Magnetic moments of Eu2ZnGe2O7 (P-421m)

The starting structure is that of Ca2MgSi2O7 (P-421m), with Ca replaced by Eu, Mg replaced by Zn, and Si replaced by Ge.

Method
VASP relaxed the atoms and the lattice in PBE+U, with PBE PAW potentials (O, Zn, Ge_d, Eu), a 520 eV cutoff, Gaussian smearing of 0.05 eV, U = 6 eV on Eu f and 3×3×4 k-points along the computed cell's own vectors. The spins are collinear and spin–orbit coupling is left out, so no moment has an orbital part. An atom's moment is the part within a sphere round it, so the atoms' moments needn't add up to the cell's. In a test, a search of spin orders like the one below ended with antiparallel spins for three in four known antiferromagnets, and with parallel ones for seven in eight ferromagnets.

Computing times, on virtual CPUs of a shared server
Method | k-points | Work | Runs | Total CPU time
PBE+U (VASP) | 3×3×4 | 1 cell of 24 atoms, relaxed | 7 | 9.4 h
A total includes any relaxation, mostly from another method's geometry, and further runs for band edges, spin states, other properties or references, whose cells and meshes can differ.

The PBE+U formation energy is against the pure elements, each relaxed by the same method. It includes the fitted corrections of Wang et al. (2021) that the Materials Project uses: −0.687 eV for each O. In a test on known compounds, such values lay typically 0.05 eV per atom from measured enthalpies, and over 0.18 in one case of ten. It doesn't show whether the crystal is stable against other compounds.

Results
Property | Method and value
Net spin moment of the 24-atom cell | PBE+U gives 28.00 μB
Formation energy | PBE+U gives −2.565 eV/atom
Volume | PBE+U gives 15.37 Å³ per atom

In PBE+U the state given has parallel spins, and a gap at the computed k-points. Its spins started with sizes of 7 μB on Eu. The crystal was first relaxed from a start with parallel spins, and two other patterns of signs were then tried at that geometry. The first state is the one given. The nearest other had antiparallel spins that cancel, and lay within 1 meV per atom of Eu of it, above or below. So small a difference leaves the true order open. The relaxation kept the symmetry of the atoms and their starting spins. Any distortions of under 0.02 Å were then averaged out.

Structure
The crystal is tetragonal (P-421m). Its 24-atom cell in extended XYZ format, in Å:
24
Lattice="8.2599 0 0 0 8.2599 0 0 0 5.4076" pbc="T T T"
O 5.606 3.445 4.286
O 2.654 4.815 4.286
O 3.445 2.654 1.121
O 4.815 5.606 1.121
O 7.575 1.476 4.286
O 6.784 7.575 1.121
O 1.476 0.685 1.121
O 0.685 6.784 4.286
O 7.113 2.983 1.492
O 5.276 7.113 3.915
O 0 4.13 4.427
O 4.13 0 0.98
O 1.147 5.276 1.492
O 2.983 1.147 3.915
Zn 0 0 0
Zn 4.13 4.13 0
Ge 5.312 7.078 0.252
Ge 1.182 5.312 5.156
Ge 2.948 1.182 0.252
Ge 7.078 2.948 5.156
Eu 1.367 2.763 2.66
Eu 2.763 6.893 2.747
Eu 5.496 1.367 2.747
Eu 6.893 5.496 2.66

Spin moments in μB, in the same order of atoms:
PBE+U: −0.01 −0.01 −0.01 −0.01 −0.01 −0.01 −0.01 −0.01 −0.02 −0.02 −0.01 −0.01 −0.02 −0.02 0.00 0.00 0.00 0.00 0.00 0.00 6.74 6.74 6.74 6.74